Crystal record: In3AlN3Sb (Cm)

This crystal was built from In3AlN3P (Cm; itself made from InN by substitution) by replacing P by Sb.

r2SCAN: meta-GGA DFT (our DFT code), gave the structure
PBEsol: plane-wave DFT (our DFT code), relaxed for itself
PET-OMat-S: machine-learned potential, relaxed for itself

Computing times, on virtual CPUs of a shared AMD EPYC server
Method | k-points | One run
r2SCAN (our DFT code) | 9×9×8 | 2.9 min on 1 CPU
PBEsol (our DFT code) | 9×9×8 | 2.1 min on 1 CPU
MS-B86bl (VASP) | 9×9×8 | not given
revTPSS (VASP) | 9×9×8 | not given
HSE06 (our DFT code) | 9×9×8 | 75 s on 12 CPUs
PET-OMat-S | n/a | under 1 s on 1 CPU
One run is the wall time to compute the 8-atom cell from scratch, at fixed geometry with those k-points, plus any analysis of its bands, orbitals and charges, which differs between methods.

The density of states is a broadened average over interpolated bands, and can be 20% or more from the value at the Fermi level itself.

The crystal is monoclinic (Cm). Its primitive cell in JSON:
{"lattice_angstrom": [[3.8187, -3.7205, 0.0965], [3.8187, 3.7205, 0.0965], [-3.6778, 0.0, 4.8878]], "species": ["N", "N", "N", "Al", "Sb", "In", "In", "In"], "fractional": [[0.3558, 0.9027, 0.2672], [0.131, 0.131, 0.7204], [0.9027, 0.3558, 0.2672], [0.181, 0.181, 0.4521], [0.5922, 0.5922, 0.7343], [0.4874, 0.0685, 0.0397], [0.0685, 0.4874, 0.0397], [0.7814, 0.7814, 0.4795]]}

Property | r2SCAN | PBEsol | PET-OMat-S
Formation energy (eV/atom) | −0.109 | −0.021 | −0.002
Volume per atom (Å³) | 17.69 | 17.50 | 18.24
Bulk modulus (GPa) | n/a | 103 | 91
Density of states at E_F (states/eV per atom) | 0.03 | 0.05 | n/a
Shear modulus (GPa) | n/a | 40 | 39
Debye temperature from elasticity (K) | n/a | 323 | 319

It has no band gap in r2SCAN, and the states at the Fermi level are mainly N p and Sb p. MS-B86bl in the program VASP disagrees on the formation energy, giving 0.126 eV/atom. r2SCAN+SOC in our DFT code has no result, as its electronic state failed the program's own checks.

At 0 K, r2SCAN finds no imaginary vibration at the zone centre.